Crystal record: CaYAuSeTe2 (Cmcm)

The starting structure is a calculated one from the Open Quantum Materials Database.

How was it computed?
We optimised the atoms and lattice with plane-wave r2SCAN in our DFT code, keeping the symmetry. For comparison we relaxed it with PBEsol (our DFT code), the machine-learned potential PET-OMat-S and LDA (Quantum ESPRESSO).

Computing times, on virtual CPUs of a shared AMD EPYC server
Method | k-points | One run
r2SCAN (our DFT code) | 7×7×3 | 64 s on 2 CPUs
r2SCAN (VASP) | 7×7×3 | not given
PBEsol (our DFT code) | 7×7×3 | 58 s on 1 CPU
LDA (Quantum ESPRESSO) | 7×7×3 | not given
SCAN+rVV10 (VASP) | 7×7×3 | not given
r2SCAN+rVV10 (VASP) | 7×7×3 | not given
HSE06 (our DFT code) | 4×4×2 | 72 s on 2 CPUs
HSE06 (VASP) | 4×4×2 | not given
PET-OMat-S | n/a | under 1 s on 1 CPU
One run is the wall time to compute the 12-atom cell from scratch, at fixed geometry with those k-points, plus any analysis of its bands, orbitals and charges, which differs between methods. Semilocal runs correct the energies, forces and stresses of HSE06 (our DFT code) and HSE06 (VASP) for a coarse k-mesh, and a single run's time leaves them out.

Where are the atoms?
data_CaYAuSeTe2
_symmetry_space_group_name_H-M 'Cmcm'
_symmetry_Int_Tables_number 63
_cell_length_a 4.263
_cell_length_b 14.357
_cell_length_c 10.738
_cell_angle_alpha 90
_cell_angle_beta 90
_cell_angle_gamma 90
loop_
_atom_site_label
_atom_site_fract_x
_atom_site_fract_y
_atom_site_fract_z
Ca1 0 0.7398 0.25
Se1 0 0.0896 0.25
Y1 0 0 0
Te1 0 0.3494 0.0603
Au1 0 0.4764 0.25

What does the calculation predict?
Property | r2SCAN | PBEsol | PET-OMat-S | LDA
Formation energy (eV/atom) | −1.400 | −1.227 | −1.219 | −1.245
Bulk modulus (GPa) | n/a | 52 | 45 | n/a
Shear modulus (GPa) | n/a | 24 | 17 | n/a

What is known of its stability?
At 0 K, PBEsol finds no imaginary vibration at the zone centre, though PET-OMat-S finds a vibration that is very soft or unstable.